Relaxed structures: Rh5Cu

Hydrostatic pressure was applied to Rh5Cu. The atoms and the lattice relaxed at each pressure.

Rh5Cu (P4/mmm), relaxed in vdW-DF2 (VASP):
{"group": "P4/mmm", "cell": {"a": 2.793, "c": 11.589}, "sites": [["Cu", "1d", 0.5, 0.5, 0.5], ["Rh", "1a", 0, 0, 0], ["Rh", "2g", 0, 0, 0.3371], ["Rh", "2h", 0.5, 0.5, 0.1709]]}

Rh5Cu (P4/mmm), relaxed in HSE06 (our DFT code):
{"group": "P4/mmm", "cell": {"a": 2.675, "c": 11.158}, "sites": [["Cu", "1d", 0.5, 0.5, 0.5], ["Rh", "1a", 0, 0, 0], ["Rh", "2g", 0, 0, 0.335], ["Rh", "2h", 0.5, 0.5, 0.1711]]}

Rh5Cu (P4/mmm), relaxed in HISS (our DFT code):
{"group": "P4/mmm", "cell": {"a": 2.668, "c": 11.137}, "sites": [["Cu", "1d", 0.5, 0.5, 0.5], ["Rh", "1a", 0, 0, 0], ["Rh", "2g", 0, 0, 0.3343], ["Rh", "2h", 0.5, 0.5, 0.1707]]}

Rh5Cu (P4/mmm), at 4 GPa, relaxed in r2SCAN (our DFT code):
{"group": "P4/mmm", "cell": {"a": 2.677, "c": 11.051}, "sites": [["Cu", "1d", 0.5, 0.5, 0.5], ["Rh", "1a", 0, 0, 0], ["Rh", "2g", 0, 0, 0.3391], ["Rh", "2h", 0.5, 0.5, 0.1718]]}

Rh5Cu (P4/mmm), at 4 GPa, relaxed in PBEsol (our DFT code):
{"group": "P4/mmm", "cell": {"a": 2.663, "c": 11.006}, "sites": [["Cu", "1d", 0.5, 0.5, 0.5], ["Rh", "1a", 0, 0, 0], ["Rh", "2g", 0, 0, 0.3387], ["Rh", "2h", 0.5, 0.5, 0.1716]]}

Rh5Cu (P4/mmm), at 8 GPa, relaxed in r2SCAN (our DFT code):
{"group": "P4/mmm", "cell": {"a": 2.666, "c": 10.99}, "sites": [["Cu", "1d", 0.5, 0.5, 0.5], ["Rh", "1a", 0, 0, 0], ["Rh", "2g", 0, 0, 0.3396], ["Rh", "2h", 0.5, 0.5, 0.172]]}

Rh5Cu (P4/mmm), at 8 GPa, relaxed in PBEsol (our DFT code):
{"group": "P4/mmm", "cell": {"a": 2.652, "c": 10.947}, "sites": [["Cu", "1d", 0.5, 0.5, 0.5], ["Rh", "1a", 0, 0, 0], ["Rh", "2g", 0, 0, 0.3393], ["Rh", "2h", 0.5, 0.5, 0.1718]]}

Rh5Cu (P4/mmm), at 12 GPa, relaxed in r2SCAN (our DFT code):
{"group": "P4/mmm", "cell": {"a": 2.655, "c": 10.933}, "sites": [["Cu", "1d", 0.5, 0.5, 0.5], ["Rh", "1a", 0, 0, 0], ["Rh", "2g", 0, 0, 0.3401], ["Rh", "2h", 0.5, 0.5, 0.1721]]}

Rh5Cu (P4/mmm), at 12 GPa, relaxed in PBEsol (our DFT code):
{"group": "P4/mmm", "cell": {"a": 2.642, "c": 10.893}, "sites": [["Cu", "1d", 0.5, 0.5, 0.5], ["Rh", "1a", 0, 0, 0], ["Rh", "2g", 0, 0, 0.3397], ["Rh", "2h", 0.5, 0.5, 0.1719]]}

Rh5Cu (P4/mmm), at 16 GPa, relaxed in r2SCAN (our DFT code):
{"group": "P4/mmm", "cell": {"a": 2.645, "c": 10.88}, "sites": [["Cu", "1d", 0.5, 0.5, 0.5], ["Rh", "1a", 0, 0, 0], ["Rh", "2g", 0, 0, 0.3405], ["Rh", "2h", 0.5, 0.5, 0.1723]]}

Rh5Cu (P4/mmm), at 16 GPa, relaxed in PBEsol (our DFT code):
{"group": "P4/mmm", "cell": {"a": 2.633, "c": 10.842}, "sites": [["Cu", "1d", 0.5, 0.5, 0.5], ["Rh", "1a", 0, 0, 0], ["Rh", "2g", 0, 0, 0.3401], ["Rh", "2h", 0.5, 0.5, 0.1721]]}

Rh5Cu (P4/mmm), at 16 GPa, relaxed in vdW-DF2 (VASP):
{"group": "P4/mmm", "cell": {"a": 2.729, "c": 11.244}, "sites": [["Cu", "1d", 0.5, 0.5, 0.5], ["Rh", "1a", 0, 0, 0], ["Rh", "2g", 0, 0, 0.3401], ["Rh", "2h", 0.5, 0.5, 0.1719]]}

Rh5Cu (P4/mmm), at 16 GPa, relaxed in HSE06 (our DFT code):
{"group": "P4/mmm", "cell": {"a": 2.631, "c": 10.903}, "sites": [["Cu", "1d", 0.5, 0.5, 0.5], ["Rh", "1a", 0, 0, 0], ["Rh", "2g", 0, 0, 0.3379], ["Rh", "2h", 0.5, 0.5, 0.1719]]}

Rh5Cu (P4/mmm), at 16 GPa, relaxed in HISS (our DFT code):
{"group": "P4/mmm", "cell": {"a": 2.626, "c": 10.883}, "sites": [["Cu", "1d", 0.5, 0.5, 0.5], ["Rh", "1a", 0, 0, 0], ["Rh", "2g", 0, 0, 0.3375], ["Rh", "2h", 0.5, 0.5, 0.1718]]}
